WRuCuAl (Pmmm)

WRuCuAl was built from NbRuCuAl (Pmmm; itself made from RuAl by substitution) by replacing Nb by W.

We optimised the atoms and lattice with plane-wave r2SCAN in VASP, keeping the symmetry. For comparison we relaxed it with PBE (GPAW) and the machine-learned potential PET-MAD-S 1.6.

Computing times, on virtual CPUs of a shared server
Method | k-points | One run
r2SCAN (VASP) | 11×8×8 | not given
r2SCAN (GPAW) | 11×8×8 | 1.8 min on 4 CPUs
PBE (GPAW) | 11×8×8 | 2.2 min on 2 CPUs
PET-MAD-S 1.6 | n/a | under 1 s on 1 CPU
One run is the wall time to compute the 4-atom cell from scratch, at fixed geometry with those k-points, plus any analysis of its bands, orbitals and charges, which differs between methods.

A machine-learned potential finds that this structure, once disturbed, distorts and gains at least 24 meV per atom. The density of states is a broadened average over interpolated bands, and can be 20% or more from the value at the Fermi level itself. The Fermi velocity is from interpolated bands, which at times puts it 10 to 20% too low.

Formation energy (eV/atom): r2SCAN gives −0.029, PBE gives −0.001, PET-MAD-S 1.6 gives −0.004
Volume per atom (Å³): r2SCAN gives 13.95, PBE gives 14.24, PET-MAD-S 1.6 gives 13.93
Bulk modulus (GPa): PET-MAD-S 1.6 gives 213
Density of states at E_F (states/eV per atom): r2SCAN gives 0.42, PBE gives 0.50
Mean Fermi velocity (10⁵ m/s): r2SCAN gives 5.5, PBE gives 4.9

It has no band gap in r2SCAN, and the states at the Fermi level are mainly W d and Ru d.

At 0 K, PET-MAD-S 1.6 finds it unstable, with imaginary vibration at the zone centre (down to 65i cm⁻¹).

data_WRuCuAl
_symmetry_space_group_name_H-M 'Pmmm'
_symmetry_Int_Tables_number 47
_cell_length_a 2.966
_cell_length_b 4.318
_cell_length_c 4.356
_cell_angle_alpha 90
_cell_angle_beta 90
_cell_angle_gamma 90
loop_
_atom_site_label
_atom_site_fract_x
_atom_site_fract_y
_atom_site_fract_z
Al1 0 0 0
Cu1 0.5 0.5 0
W1 0 0.5 0.5
Ru1 0.5 0 0.5